Relaxed structures: Ir5Sn7

In Ir5Sn7, one Ir atom in 15 (9-fold site) was replaced by Co, Ru or Pt. All runs used one cell of 36 atoms, in which the atoms and the lattice relaxed.

Ir5Sn7 (I4mm), relaxed in r2SCAN:
{"group": "I4mm", "cell": {"a": 8.579, "c": 6.5}, "sites": [["Ir", "2a", 0, 0, 0.9992], ["Ir", "8d", 0, 0.2448, 0.675], ["Sn", "2a", 0, 0, 0.3997], ["Sn", "4b", 0, 0.5, 0.4143], ["Sn", "8c", 0.2148, 0.2148, 0.0059]]}

Ir5Sn7 (I4mm), relaxed in PBEsol:
{"group": "I4mm", "cell": {"a": 8.554, "c": 6.468}, "sites": [["Ir", "2a", 0, 0, 0.9951], ["Ir", "8d", 0, 0.2428, 0.6756], ["Sn", "2a", 0, 0, 0.3968], ["Sn", "4b", 0, 0.5, 0.414], ["Sn", "8c", 0.2151, 0.2151, 0.0072]]}

Ir5Sn7 (I4mm), relaxed in r2SCAN+rVV10:
{"group": "I4mm", "cell": {"a": 8.551, "c": 6.473}, "sites": [["Ir", "2a", 0, 0, 0.9983], ["Ir", "8d", 0, 0.2446, 0.675], ["Sn", "2a", 0, 0, 0.3989], ["Sn", "4b", 0, 0.5, 0.4144], ["Sn", "8c", 0.2149, 0.2149, 0.0063]]}

Ir5Sn7 (I4mm), relaxed in HSE06:
{"group": "I4mm", "cell": {"a": 8.538, "c": 6.479}, "sites": [["Ir", "2a", 0, 0, 0.997], ["Ir", "8d", 0, 0.2445, 0.6746], ["Sn", "2a", 0, 0, 0.3981], ["Sn", "4b", 0, 0.5, 0.4137], ["Sn", "8c", 0.2146, 0.2146, 0.0075]]}

Co substituting for Ir (9-fold site) in Ir5Sn7 (I4mm), 1 in 15, relaxed in r2SCAN:
{"group": "I4mm", "cell": {"a": 8.556, "c": 19.422}, "sites": [["Co", "2a", 0, 0, 0.0005], ["Ir", "2a", 0, 0, 0.3338], ["Ir", "2a", 0, 0, 0.6675], ["Ir", "8d", 0, 0.2431, 0.1075], ["Ir", "8d", 0, 0.2441, 0.7754], ["Ir", "8d", 0, 0.2456, 0.4426], ["Sn", "2a", 0, 0, 0.2001], ["Sn", "2a", 0, 0, 0.5336], ["Sn", "2a", 0, 0, 0.8706], ["Sn", "4b", 0, 0.5, 0.029], ["Sn", "4b", 0, 0.5, 0.1954], ["Sn", "4b", 0, 0.5, 0.3622], ["Sn", "8c", 0.2083, 0.2083, 0.9964], ["Sn", "8c", 0.2147, 0.2147, 0.6638], ["Sn", "8c", 0.2148, 0.2148, 0.3316]]}

Co substituting for Ir (9-fold site) in Ir5Sn7 (I4mm), 1 in 15, relaxed in PBEsol:
{"group": "I4mm", "cell": {"a": 8.53, "c": 19.324}, "sites": [["Co", "2a", 0, 0, 0.0018], ["Ir", "2a", 0, 0, 0.3355], ["Ir", "2a", 0, 0, 0.6689], ["Ir", "8d", 0, 0.2409, 0.1071], ["Ir", "8d", 0, 0.2421, 0.7752], ["Ir", "8d", 0, 0.2438, 0.4426], ["Sn", "2a", 0, 0, 0.2013], ["Sn", "2a", 0, 0, 0.5347], ["Sn", "2a", 0, 0, 0.8715], ["Sn", "4b", 0, 0.5, 0.0291], ["Sn", "4b", 0, 0.5, 0.1954], ["Sn", "4b", 0, 0.5, 0.3623], ["Sn", "8c", 0.2084, 0.2084, 0.9958], ["Sn", "8c", 0.215, 0.215, 0.6634], ["Sn", "8c", 0.2151, 0.2151, 0.3312]]}

Co substituting for Ir (9-fold site) in Ir5Sn7 (I4mm), 1 in 15, relaxed in r2SCAN+rVV10:
{"group": "I4mm", "cell": {"a": 8.527, "c": 19.341}, "sites": [["Co", "2a", 0, 0, 0.0009], ["Ir", "2a", 0, 0, 0.3341], ["Ir", "2a", 0, 0, 0.6678], ["Ir", "8d", 0, 0.2428, 0.1075], ["Ir", "8d", 0, 0.2437, 0.7753], ["Ir", "8d", 0, 0.2453, 0.4426], ["Sn", "2a", 0, 0, 0.2005], ["Sn", "2a", 0, 0, 0.5339], ["Sn", "2a", 0, 0, 0.8709], ["Sn", "4b", 0, 0.5, 0.029], ["Sn", "4b", 0, 0.5, 0.1954], ["Sn", "4b", 0, 0.5, 0.3622], ["Sn", "8c", 0.2083, 0.2083, 0.9963], ["Sn", "8c", 0.2148, 0.2148, 0.6637], ["Sn", "8c", 0.2149, 0.2149, 0.3315]]}

Co substituting for Ir (9-fold site) in Ir5Sn7 (I4mm), 1 in 15, relaxed in HSE06:
{"group": "I4mm", "cell": {"a": 8.514, "c": 19.357}, "sites": [["Co", "2a", 0, 0, 0.0005], ["Ir", "2a", 0, 0, 0.3346], ["Ir", "2a", 0, 0, 0.6684], ["Ir", "8d", 0, 0.2427, 0.1077], ["Ir", "8d", 0, 0.2438, 0.7753], ["Ir", "8d", 0, 0.2452, 0.4427], ["Sn", "2a", 0, 0, 0.2008], ["Sn", "2a", 0, 0, 0.5342], ["Sn", "2a", 0, 0, 0.8709], ["Sn", "4b", 0, 0.5, 0.0292], ["Sn", "4b", 0, 0.5, 0.1956], ["Sn", "4b", 0, 0.5, 0.3625], ["Sn", "8c", 0.2079, 0.2079, 0.9961], ["Sn", "8c", 0.2145, 0.2145, 0.6633], ["Sn", "8c", 0.2146, 0.2146, 0.3312]]}

Ru substituting for Ir (9-fold site) in Ir5Sn7 (I4mm), 1 in 15, relaxed in r2SCAN:
{"group": "I4mm", "cell": {"a": 8.579, "c": 19.465}, "sites": [["Ir", "2a", 0, 0, 0.3336], ["Ir", "2a", 0, 0, 0.667], ["Ir", "8d", 0, 0.2439, 0.7753], ["Ir", "8d", 0, 0.2448, 0.4416], ["Ir", "8d", 0, 0.2454, 0.1087], ["Ru", "2a", 0, 0, 0.0037], ["Sn", "2a", 0, 0, 0.1998], ["Sn", "2a", 0, 0, 0.5332], ["Sn", "2a", 0, 0, 0.8696], ["Sn", "4b", 0, 0.5, 0.0288], ["Sn", "4b", 0, 0.5, 0.196], ["Sn", "4b", 0, 0.5, 0.3622], ["Sn", "8c", 0.2125, 0.2125, 0.9963], ["Sn", "8c", 0.2147, 0.2147, 0.6639], ["Sn", "8c", 0.2148, 0.2148, 0.3311]]}

Ru substituting for Ir (9-fold site) in Ir5Sn7 (I4mm), 1 in 15, relaxed in PBEsol:
{"group": "I4mm", "cell": {"a": 8.554, "c": 19.363}, "sites": [["Ir", "2a", 0, 0, 0.3352], ["Ir", "2a", 0, 0, 0.6684], ["Ir", "8d", 0, 0.2419, 0.775], ["Ir", "8d", 0, 0.2428, 0.4417], ["Ir", "8d", 0, 0.2433, 0.1085], ["Ru", "2a", 0, 0, 0.0048], ["Sn", "2a", 0, 0, 0.201], ["Sn", "2a", 0, 0, 0.5342], ["Sn", "2a", 0, 0, 0.8704], ["Sn", "4b", 0, 0.5, 0.029], ["Sn", "4b", 0, 0.5, 0.196], ["Sn", "4b", 0, 0.5, 0.3623], ["Sn", "8c", 0.2127, 0.2127, 0.9958], ["Sn", "8c", 0.2149, 0.2149, 0.6634], ["Sn", "8c", 0.2151, 0.2151, 0.3307]]}

Ru substituting for Ir (9-fold site) in Ir5Sn7 (I4mm), 1 in 15, relaxed in r2SCAN+rVV10:
{"group": "I4mm", "cell": {"a": 8.55, "c": 19.385}, "sites": [["Ir", "2a", 0, 0, 0.3339], ["Ir", "2a", 0, 0, 0.6673], ["Ir", "8d", 0, 0.2436, 0.7753], ["Ir", "8d", 0, 0.2444, 0.4416], ["Ir", "8d", 0, 0.245, 0.1087], ["Ru", "2a", 0, 0, 0.0038], ["Sn", "2a", 0, 0, 0.2002], ["Sn", "2a", 0, 0, 0.5335], ["Sn", "2a", 0, 0, 0.8698], ["Sn", "4b", 0, 0.5, 0.0288], ["Sn", "4b", 0, 0.5, 0.1959], ["Sn", "4b", 0, 0.5, 0.3621], ["Sn", "8c", 0.2126, 0.2126, 0.9962], ["Sn", "8c", 0.2148, 0.2148, 0.6638], ["Sn", "8c", 0.2149, 0.2149, 0.331]]}

Ru substituting for Ir (9-fold site) in Ir5Sn7 (I4mm), 1 in 15, relaxed in HSE06:
{"group": "I4mm", "cell": {"a": 8.536, "c": 19.408}, "sites": [["Ir", "2a", 0, 0, 0.3344], ["Ir", "2a", 0, 0, 0.6678], ["Ir", "8d", 0, 0.2435, 0.7755], ["Ir", "8d", 0, 0.2443, 0.4417], ["Ir", "8d", 0, 0.2448, 0.1088], ["Ru", "2a", 0, 0, 0.004], ["Sn", "2a", 0, 0, 0.2005], ["Sn", "2a", 0, 0, 0.5338], ["Sn", "2a", 0, 0, 0.8702], ["Sn", "4b", 0, 0.5, 0.029], ["Sn", "4b", 0, 0.5, 0.1962], ["Sn", "4b", 0, 0.5, 0.3624], ["Sn", "8c", 0.212, 0.212, 0.9958], ["Sn", "8c", 0.2145, 0.2145, 0.6634], ["Sn", "8c", 0.2145, 0.2145, 0.3306]]}

Pt substituting for Ir (9-fold site) in Ir5Sn7 (I4mm), 1 in 15, relaxed in r2SCAN:
{"group": "I4mm", "cell": {"a": 8.594, "c": 19.51}, "sites": [["Ir", "2a", 0, 0, 0.3332], ["Ir", "2a", 0, 0, 0.6669], ["Ir", "8d", 0, 0.2446, 0.4416], ["Ir", "8d", 0, 0.245, 0.1082], ["Ir", "8d", 0, 0.2457, 0.7744], ["Pt", "2a", 0, 0, 0.9963], ["Sn", "2a", 0, 0, 0.1997], ["Sn", "2a", 0, 0, 0.5335], ["Sn", "2a", 0, 0, 0.8633], ["Sn", "4b", 0, 0.5, 0.0283], ["Sn", "4b", 0, 0.5, 0.1948], ["Sn", "4b", 0, 0.5, 0.3618], ["Sn", "8c", 0.2148, 0.2148, 0.6654], ["Sn", "8c", 0.2149, 0.2149, 0.3317], ["Sn", "8c", 0.2177, 0.2177, 0.0003]]}

Pt substituting for Ir (9-fold site) in Ir5Sn7 (I4mm), 1 in 15, relaxed in PBEsol:
{"group": "I4mm", "cell": {"a": 8.567, "c": 19.423}, "sites": [["Ir", "2a", 0, 0, 0.3346], ["Ir", "2a", 0, 0, 0.6682], ["Ir", "8d", 0, 0.2426, 0.4413], ["Ir", "8d", 0, 0.243, 0.108], ["Ir", "8d", 0, 0.2438, 0.7743], ["Pt", "2a", 0, 0, 0.9981], ["Sn", "2a", 0, 0, 0.2008], ["Sn", "2a", 0, 0, 0.5345], ["Sn", "2a", 0, 0, 0.8646], ["Sn", "4b", 0, 0.5, 0.0283], ["Sn", "4b", 0, 0.5, 0.1947], ["Sn", "4b", 0, 0.5, 0.3617], ["Sn", "8c", 0.2152, 0.2152, 0.665], ["Sn", "8c", 0.2152, 0.2152, 0.3313], ["Sn", "8c", 0.218, 0.218, 0.9999]]}

Pt substituting for Ir (9-fold site) in Ir5Sn7 (I4mm), 1 in 15, relaxed in r2SCAN+rVV10:
{"group": "I4mm", "cell": {"a": 8.564, "c": 19.431}, "sites": [["Ir", "2a", 0, 0, 0.3336], ["Ir", "2a", 0, 0, 0.6672], ["Ir", "8d", 0, 0.2443, 0.4415], ["Ir", "8d", 0, 0.2447, 0.1082], ["Ir", "8d", 0, 0.2454, 0.7744], ["Pt", "2a", 0, 0, 0.9968], ["Sn", "2a", 0, 0, 0.2001], ["Sn", "2a", 0, 0, 0.5338], ["Sn", "2a", 0, 0, 0.8638], ["Sn", "4b", 0, 0.5, 0.0283], ["Sn", "4b", 0, 0.5, 0.1947], ["Sn", "4b", 0, 0.5, 0.3617], ["Sn", "8c", 0.2149, 0.2149, 0.6652], ["Sn", "8c", 0.215, 0.215, 0.3316], ["Sn", "8c", 0.2178, 0.2178, 0.0002]]}

Pt substituting for Ir (9-fold site) in Ir5Sn7 (I4mm), 1 in 15, relaxed in HSE06:
{"group": "I4mm", "cell": {"a": 8.553, "c": 19.437}, "sites": [["Ir", "2a", 0, 0, 0.334], ["Ir", "2a", 0, 0, 0.6676], ["Ir", "8d", 0, 0.2444, 0.4417], ["Ir", "8d", 0, 0.2447, 0.1083], ["Ir", "8d", 0, 0.2454, 0.7745], ["Pt", "2a", 0, 0, 0.9974], ["Sn", "2a", 0, 0, 0.2002], ["Sn", "2a", 0, 0, 0.5339], ["Sn", "2a", 0, 0, 0.8639], ["Sn", "4b", 0, 0.5, 0.0286], ["Sn", "4b", 0, 0.5, 0.195], ["Sn", "4b", 0, 0.5, 0.362], ["Sn", "8c", 0.2144, 0.2144, 0.6648], ["Sn", "8c", 0.2146, 0.2146, 0.3311], ["Sn", "8c", 0.2176, 0.2176, 0.9998]]}
